Relaxed structures: SrRuO3

In SrRuO3, one Sr atom in 6 was replaced by K or Ca. All runs used one cell of 30 atoms, in which the atoms and the lattice relaxed.

K substituting for Sr in SrRuO3 (Imma), 1 in 6, spin-polarized, relaxed in PBEsol:
{"group": "Imm2", "cell": {"a": 7.763, "b": 16.472, "c": 5.564}, "sites": [["K", "2a", 0, 0, 0.2441], ["O", "2a", 0, 0, 0.7018], ["O", "2b", 0, 0.5, 0.3087], ["O", "4d", 0, 0.1693, 0.3113], ["O", "4d", 0, 0.3309, 0.6916], ["O", "8e", 0.213, 0.417, 0.999], ["O", "8e", 0.2159, 0.2521, 0.0055], ["O", "8e", 0.227, 0.0871, 0.9895], ["Ru", "4c", 0.248, 0, 0.7488], ["Ru", "8e", 0.2489, 0.166, 0.2509], ["Sr", "2b", 0, 0.5, 0.7519], ["Sr", "4d", 0, 0.1677, 0.7559], ["Sr", "4d", 0, 0.335, 0.2494]]}

Ca substituting for Sr in SrRuO3 (Imma), 1 in 6, spin-polarized, relaxed in PBEsol:
{"group": "Imm2", "cell": {"a": 7.745, "b": 16.449, "c": 5.559}, "sites": [["Ca", "2a", 0, 0, 0.2384], ["O", "2a", 0, 0, 0.6604], ["O", "2b", 0, 0.5, 0.3223], ["O", "4d", 0, 0.1684, 0.3167], ["O", "4d", 0, 0.3367, 0.6809], ["O", "8e", 0.2027, 0.0792, 0.0126], ["O", "8e", 0.2128, 0.4143, 0.0083], ["O", "8e", 0.2141, 0.2459, 0.9874], ["Ru", "4c", 0.2491, 0, 0.7523], ["Ru", "8e", 0.2495, 0.166, 0.2488], ["Sr", "2b", 0, 0.5, 0.7609], ["Sr", "4d", 0, 0.1631, 0.7524], ["Sr", "4d", 0, 0.3294, 0.2424]]}
